Relaxed structures: PbBiO2F

In PbBiO2F, every Bi atom was replaced by Sc, Sb or La. Each began in the structure of PbBiO2F, and the atoms and the lattice relaxed within its symmetry.

PbBiO2F (P21/m), relaxed in r2SCANh:
{"group": "P2_1/m", "cell": {"a": 6.522, "b": 3.841, "c": 7.827, "beta": 112.85}, "sites": [["Bi", "2e", 0.2477, 0.25, 0.4476], ["F", "2e", 0.204, 0.75, 0.6601], ["O", "2e", 0.1242, 0.25, 0.1333], ["O", "2e", 0.3855, 0.75, 0.3784], ["Pb", "2e", 0.2564, 0.75, 0.0393]]}

PbScO2F (P21/m), relaxed in r2SCAN:
{"group": "P2_1/m", "cell": {"a": 4.964, "b": 3.891, "c": 8.05, "beta": 92.0}, "sites": [["F", "2e", 0.4535, 0.75, 0.637], ["O", "2e", 0.0125, 0.75, 0.3837], ["O", "2e", 0.0223, 0.25, 0.1354], ["Pb", "2e", 0.2399, 0.25, 0.8754], ["Sc", "2e", 0.1532, 0.25, 0.3801]]}

PbScO2F (P21/m), relaxed in HSE06:
{"group": "P2_1/m", "cell": {"a": 5.162, "b": 3.89, "c": 8.02, "beta": 91.77}, "sites": [["F", "2e", 0.4786, 0.75, 0.6459], ["O", "2e", 0.0096, 0.75, 0.3844], ["O", "2e", 0.0152, 0.25, 0.135], ["Pb", "2e", 0.2329, 0.25, 0.877], ["Sc", "2e", 0.147, 0.25, 0.3776]]}

PbScO2F (P21/m), relaxed in r2SCANh:
{"group": "P2_1/m", "cell": {"a": 4.964, "b": 3.882, "c": 8.025, "beta": 92.15}, "sites": [["F", "2e", 0.4541, 0.75, 0.6367], ["O", "2e", 0.012, 0.75, 0.3834], ["O", "2e", 0.0215, 0.25, 0.1351], ["Pb", "2e", 0.239, 0.25, 0.876], ["Sc", "2e", 0.1532, 0.25, 0.3803]]}

PbSbO2F (P21/m), relaxed in PBEsol (doubtful):
{"group": "P2_1/m", "cell": {"a": 5.972, "b": 4.168, "c": 7.265, "beta": 90.24}, "sites": [["F", "2e", 0.4811, 0.75, 0.8736], ["O", "2e", 0.0325, 0.25, 0.1578], ["O", "2e", 0.0859, 0.75, 0.4326], ["Pb", "2e", 0.2365, 0.25, 0.8873], ["Sb", "2e", 0.1888, 0.25, 0.3972]]}

PbSbO2F (P21/m), relaxed in HSE06:
{"group": "P2_1/m", "cell": {"a": 6.129, "b": 4.177, "c": 7.375, "beta": 90.29}, "sites": [["F", "2e", 0.4726, 0.75, 0.8813], ["O", "2e", 0.04, 0.25, 0.1617], ["O", "2e", 0.0828, 0.75, 0.4354], ["Pb", "2e", 0.2392, 0.25, 0.8974], ["Sb", "2e", 0.1799, 0.25, 0.3995]]}

PbLaO2F (P21/m), relaxed in r2SCAN:
{"group": "P2_1/m", "cell": {"a": 6.734, "b": 3.953, "c": 7.903, "beta": 109.6}, "sites": [["F", "2e", 0.1402, 0.75, 0.5969], ["La", "2e", 0.2483, 0.25, 0.443], ["O", "2e", 0.1154, 0.25, 0.1223], ["O", "2e", 0.3946, 0.75, 0.3603], ["Pb", "2e", 0.245, 0.75, 0.0408]]}

PbLaO2F (P21/m), relaxed in HSE06:
{"group": "P2_1/m", "cell": {"a": 6.703, "b": 3.948, "c": 8.113, "beta": 110.84}, "sites": [["F", "2e", 0.1426, 0.75, 0.5938], ["La", "2e", 0.2458, 0.25, 0.44], ["O", "2e", 0.1138, 0.25, 0.1249], ["O", "2e", 0.3924, 0.75, 0.3636], ["Pb", "2e", 0.2474, 0.75, 0.0511]]}

PbLaO2F (P21/m), relaxed in r2SCANh:
{"group": "P2_1/m", "cell": {"a": 6.724, "b": 3.946, "c": 7.925, "beta": 109.96}, "sites": [["F", "2e", 0.1404, 0.75, 0.596], ["La", "2e", 0.2477, 0.25, 0.4425], ["O", "2e", 0.115, 0.25, 0.1222], ["O", "2e", 0.3935, 0.75, 0.3605], ["Pb", "2e", 0.245, 0.75, 0.0426]]}
